Crystal record: BaCu3O4 (Pm-3n)

BaCu3O4 was modelled from CaCu3O4 (Pm-3n) by replacing Ca by Ba.

r2SCAN: meta-GGA DFT (VASP), gave the structure
PBEsol: plane-wave DFT (VASP), relaxed for itself
SevenNet-l3i5: machine-learned potential, relaxed for itself
LAK: meta-GGA DFT (VASP), at the r2SCAN geometry

Computing times, on virtual CPUs of a shared Intel Xeon server
Method | k-points | One run
r2SCAN (VASP) | 6×6×6 | not given
PBEsol (VASP) | 6×6×6 | not given
LAK (VASP) | 6×6×6 | not given
SevenNet-l3i5 | n/a | under 1 s on 1 CPU
PBEsol+DMFT (w2dynamics) | 8×8×8 | 11 min on 8 CPUs
One run is the wall time to compute the 16-atom cell from scratch, at fixed geometry with those k-points, plus any analysis of its bands, orbitals and charges, which differs between methods. DMFT's k-points and times are for primitive cells, which can have fewer atoms, and one run covers its bands and all the iterations of its loop.

Optical values are for the mean permittivity over polarisations, from direct transitions, broadened by 0.1 eV or more, and lack excitons, local fields and phonons. They have a k-mesh of their own (12×12×12), which can leave them a few per cent off. Free electrons have Gaussian fillings of 0.2 eV here, and an assumed damping of 0.1 eV. In tests on known metals, the reflectance of orange or red light was typically 5 points off, but up to 30 in coloured ones such as copper and gold. In tests on known crystals, the index and extinction at 193 nm were typically 0.1 off, and at times 0.6. The density of states is a broadened average over interpolated bands, and can be 20% or more from the value at the Fermi level itself.

Cubic, Pm-3n (No. 223), with a = 5.857 Å
O 8e (1/4, 1/4, 1/4)
Ba 2a (0, 0, 0)
Cu 6c (0, 1/2, 1/4)

Formation energy (eV/atom): r2SCAN gives −1.070, PBEsol gives −0.984, SevenNet-l3i5 gives −0.888
Volume per atom (Å³): r2SCAN gives 12.56, PBEsol gives 12.29, SevenNet-l3i5 gives 12.71
Reflectance at 589 nm (%): r2SCAN gives 25.2, PBEsol gives 28.3, LAK gives 22.4
Refractive index at 589 nm: r2SCAN gives 1.92, PBEsol gives 1.93, LAK gives 1.93
Extinction coefficient at 193 nm: r2SCAN gives 0.94, PBEsol gives 0.78, LAK gives 0.89
Density of states within 0.4 eV of E_F (states/eV per atom): r2SCAN gives 0.51, PBEsol gives 0.66, LAK gives 0.47
Highest phonon at Γ (cm⁻¹): SevenNet-l3i5 gives 535

It has no band gap in r2SCAN, and the states at the Fermi level are mainly Cu d and O p. In GPAW, PBEsol gives a formation energy of −0.905 eV/atom (while in VASP it gives −0.984 eV/atom). The hybrid HSE06 in the program VASP has no result, as it failed a test of convergence. Dynamical mean-field theory (PBEsol+DMFT in w2dynamics; U = 9.4 eV and J = 0.98 eV on Cu d; a static U of 8 eV on O p) describes the paramagnet at 600 K. Such results depend on U and J, and a gap is typically 0.6 eV off. The paramagnet is an insulator, whose states are 52% Cu d just below the gap and 81% just above. It has a gap of about 2.1 eV and unscreened d moments of up to 0.8 μB.

A sample of this composition has been made, with a cell that fits Cmmm (Bertinotti et al., 1989).

At 0 K, local-orbital PBEsol in the program SIESTA finds no imaginary vibration at the zone centre, though SevenNet-l3i5 finds almost no stiffness against one strain.